Crystal record: Ti2TaAl (P4/mmm)

This crystal was derived from Ti2MoAl (P4/mmm) by replacing Mo by Ta.

How was it computed?
We optimised the atoms and lattice with plane-wave r2SCAN in VASP, keeping the symmetry. For comparison we relaxed it with the hybrid HSE06 (VASP) and PBEsol (VASP).

Computing times, on virtual CPUs of a shared AMD EPYC server
Method | k-points | One run
r2SCAN (VASP) | 11×11×6 | not given
r2SCAN (GPAW) | 11×11×6 | 1.8 min on 6 CPUs
PBEsol (VASP) | 11×11×6 | not given
r2SCAN+SOC (VASP) | 11×11×6 | not given
mBEEF (VASP) | 11×11×6 | not given
HSE12s (VASP) | 10×10×6 | not given
HSE06 (VASP) | 10×10×6 | not given
RPA@r2SCAN (VASP) | n/a | not given
PBEsol+DMFT (w2dynamics) | 16×16×8 | not given
One run is the wall time to compute the 4-atom cell from scratch, at fixed geometry with those k-points, plus any analysis of its bands, orbitals and charges, which differs between methods. HSE06 (VASP) takes its exact exchange from every second k-point along each axis. The RPA's time for a cell covers about twenty starts of its program, on the primitive cell and several k-meshes, which count as one run. DMFT's k-points and times are for primitive cells, which can have fewer atoms, and one run covers its bands and all the iterations of its loop.

r2SCAN: This metal's shear constants change too much with the k-mesh or smearing to give. HSE06 tends to make a metal's bands too wide and its moments too large, so a GGA is often nearer to measurement. The density of states is a broadened average over interpolated bands, and can be 20% or more from the value at the Fermi level itself.

What does the calculation predict?
Formation energy (eV/atom): r2SCAN gives −0.231, HSE06 gives −0.231, PBEsol gives −0.219
Volume per atom (Å³): r2SCAN gives 16.92, HSE06 gives 16.85, PBEsol gives 16.47
Bulk modulus (GPa): r2SCAN gives 132, PBEsol gives 134
Density of states at E_F (states/eV per atom): r2SCAN gives 1.00, HSE06 gives 0.63, PBEsol gives 1.04
Shear modulus (GPa): PBEsol gives 55
Highest phonon at Γ (cm⁻¹): PBEsol gives 300

It has no band gap in r2SCAN, and the states at the Fermi level are mainly Ti d and Ta d. It has none in HSE12s or HSE06 either. The force field EAM disagrees on the shear modulus, giving 31 GPa. The machine-learned potential MACE-MPA-0 disagrees on the shear modulus, giving 36 GPa. Dynamical mean-field theory (PBEsol+DMFT in w2dynamics; U = 3.7 eV and J = 0.57 eV on Ti d) describes the paramagnet at 600 K. Such results depend on U and J. The paramagnet is a Fermi liquid. It has a mass enhancement of 1.1 and no large unscreened d moment.

What is known of its stability?
At 0 K, PBEsol finds no imaginary vibration at the zone centre. The RPA's numerical error is about 5 meV per atom in a crystal with a clear gap and 15 in one without, or at times three times that, so it doesn't resolve smaller differences. In RPA@r2SCAN (VASP), at the r2SCAN geometry, this crystal's formation energy from the elements is −0.196 eV/atom.

Where are the atoms?
The crystal is tetragonal (P4/mmm). Its primitive cell in extended XYZ format, in Å:
4
Lattice="3.2932 0 0 0 3.2932 0 0 0 6.2397" pbc="T T T"
Al 1.647 1.647 3.12
Ti 0 0 1.538
Ti 0 0 4.702
Ta 1.647 1.647 0